Computed properties of Cu4SeSO10 (Cm)

Cu4SeSO10 was derived from Cu2SO5 (C2/m) by replacing 50% of the S by Se in an ordered pattern.

The geometry is from PBE (Quantum ESPRESSO, 45 Ry cutoff) under symmetry constraints. Single-point runs followed with revPBE+D3(BJ) (VASP). Values from the machine-learned potential MACE-MPA-0 follow a separate relaxation.

Computing times, on virtual CPUs of a shared server
Method | k-points | One run
PBE (Quantum ESPRESSO) | 7×7×5 | 12 min on 16 CPUs
revPBE+D3(BJ) (VASP) | 7×7×5 | not given
MACE-MPA-0 | n/a | under 1 s on 1 CPU
One run is the wall time to compute the 16-atom cell from scratch, at fixed geometry with those k-points, plus any analysis of its bands, orbitals and charges, which differs between methods.

PBE often misses the gap of magnetic compounds like this one. The formation energy's elemental references include the S8 molecule. The spins were started parallel, and another order may lie lower.

Formation energy (eV/atom): PBE gives −0.715, MACE-MPA-0 gives −0.897
Spin moment per atom (μB): PBE gives 0.03, revPBE+D3(BJ) gives 0.00
Volume per atom (Å³): PBE gives 13.04, MACE-MPA-0 gives 12.96
Bulk modulus (GPa): MACE-MPA-0 gives 62

It has no band gap in PBE, and the states at the Fermi level are mainly Cu d and O p.

At 0 K, MACE-MPA-0 finds no imaginary vibration in a supercell of 64 atoms.

The crystal is monoclinic (Cm). Its primitive cell in extended XYZ format, in Å:
16
Lattice="4.796 -3.256 -0.1038 4.796 3.256 -0.1038 -4.3028 0 6.771" pbc="T T T"
O 1.714 1.239 4.989
O 3.533 1.392 1.504
O 3.533 -1.392 1.504
O 1.714 -1.239 4.989
O 1.382 0 0.083
O 3.91 0 6.45
O -0.41 0 5.163
O 5.91 0 1.378
O 4.285 0 3.675
O 0.92 0 3.072
Se 4.394 0 2.012
S 0.925 0 4.563
Cu -0.185 0 1.453
Cu 5.45 0 5.17
Cu 2.867 1.609 6.585
Cu 2.867 -1.609 6.585